Computed properties of CaCdNi4O8 (F-43m)

CaCdNi4O8 was modelled from CdNi2O4 (I41/amd) by replacing 50% of the Cd by Zn in an ordered pattern, then replacing Zn by Ca.

How was it computed?
The geometry is from LDA (Quantum ESPRESSO, 45 Ry cutoff) under symmetry constraints. Single-point runs followed with PBE (VASP). Values from the machine-learned potential CHGNet 0.3.0 follow a separate relaxation.

Computing times, on virtual CPUs of a shared server
Method | k-points | One run
LDA (Quantum ESPRESSO) | 7×7×7 | 2.1 min on 8 CPUs
PBE (VASP) | 7×7×7 | not given
CHGNet 0.3.0 | n/a | under 1 s on 1 CPU
One run is the wall time to compute the 14-atom cell from scratch, at fixed geometry with those k-points, plus any analysis of its bands, orbitals and charges, which differs between methods.

A machine-learned potential finds that this structure, once disturbed, distorts and gains at least 16 meV per atom. LDA often misses the gap of magnetic compounds like this one. The density of states is a broadened average over interpolated bands, and can be 20% or more from the value at the Fermi level itself. Bulk CaCdNi4O8 was computed with parallel spins. At its relaxed geometry under LDA, one antiparallel start ends about 35 meV per magnetic atom higher, and no other order was tried.

Where are the atoms?
data_CaCdNi4O8
_symmetry_space_group_name_H-M 'F-43m'
_symmetry_Int_Tables_number 216
_cell_length_a 8.389
_cell_length_b 8.389
_cell_length_c 8.389
_cell_angle_alpha 90
_cell_angle_beta 90
_cell_angle_gamma 90
loop_
_atom_site_label
_atom_site_fract_x
_atom_site_fract_y
_atom_site_fract_z
O1 0.1466 0.1466 0.8534
O2 0.1035 0.1035 0.3965
Ni1 0.1263 0.1263 0.6263
Ca1 0 0 0
Cd1 0.25 0.25 0.25

What is known of its stability?
At 0 K, CHGNet 0.3.0 finds it unstable against strain.

What does the calculation predict?
Method | Formation energy (eV/atom) | Spin moment per atom (μB) | Volume per atom (Å³) | Density of states within 0.4 eV of E_F (states/eV per atom)
LDA | −1.379 | 0.26 | 10.54 | 0.59
CHGNet 0.3.0 | n/a | n/a | 11.73 | n/a
PBE | n/a | 0.29 | n/a | 0.49

It has no band gap in LDA, and the states at the Fermi level are mainly Ni d and O p.